Relaxed structures: TaHfSe4

Shear strain was applied to TaHfSe4 between [010] and [001]. The strain is the decrease of the right angle between them, in hundredths of a radian. Indices refer to the conventional cell of the ordered crystal (P2/m). On the hexagonal axes of the simpler crystal in which Ta and Hf aren't told apart, [001] is of the type <10-10> and [010] is of the type <11-20>. Only the atoms relaxed in the strained cells.

TaHfSe4 (P2/m), +0.75% shear strain between [010] and [001], relaxed in PBE+D3(BJ) (GPAW):
{"group": "P-1", "cell": {"a": 3.561, "b": 6.078, "c": 6.193, "alpha": 89.9, "beta": 89.57, "gamma": 90.0}, "sites": [["Hf", "1a", 0, 0, 0], ["Se", "2i", 0.0015, 0.7325, 0.3395], ["Se", "2i", 0.4991, 0.2702, 0.1733], ["Ta", "1f", 0.5, 0, 0.5]]}

TaHfSe4 (P2/m), +1.5% shear strain between [010] and [001], relaxed in PBE+D3(BJ) (GPAW):
{"group": "P-1", "cell": {"a": 3.561, "b": 6.078, "c": 6.193, "alpha": 89.9, "beta": 89.14, "gamma": 90.0}, "sites": [["Hf", "1a", 0, 0, 0], ["Se", "2i", 0.0029, 0.7325, 0.3395], ["Se", "2i", 0.4982, 0.2702, 0.1733], ["Ta", "1f", 0.5, 0, 0.5]]}

TaHfSe4 (P2/m), +2.25% shear strain between [010] and [001], relaxed in PBE+D3(BJ) (GPAW):
{"group": "P-1", "cell": {"a": 3.562, "b": 6.078, "c": 6.193, "alpha": 89.9, "beta": 88.71, "gamma": 90.0}, "sites": [["Hf", "1a", 0, 0, 0], ["Se", "2i", 0.0044, 0.7325, 0.3395], ["Se", "2i", 0.4973, 0.2702, 0.1734], ["Ta", "1f", 0.5, 0, 0.5]]}
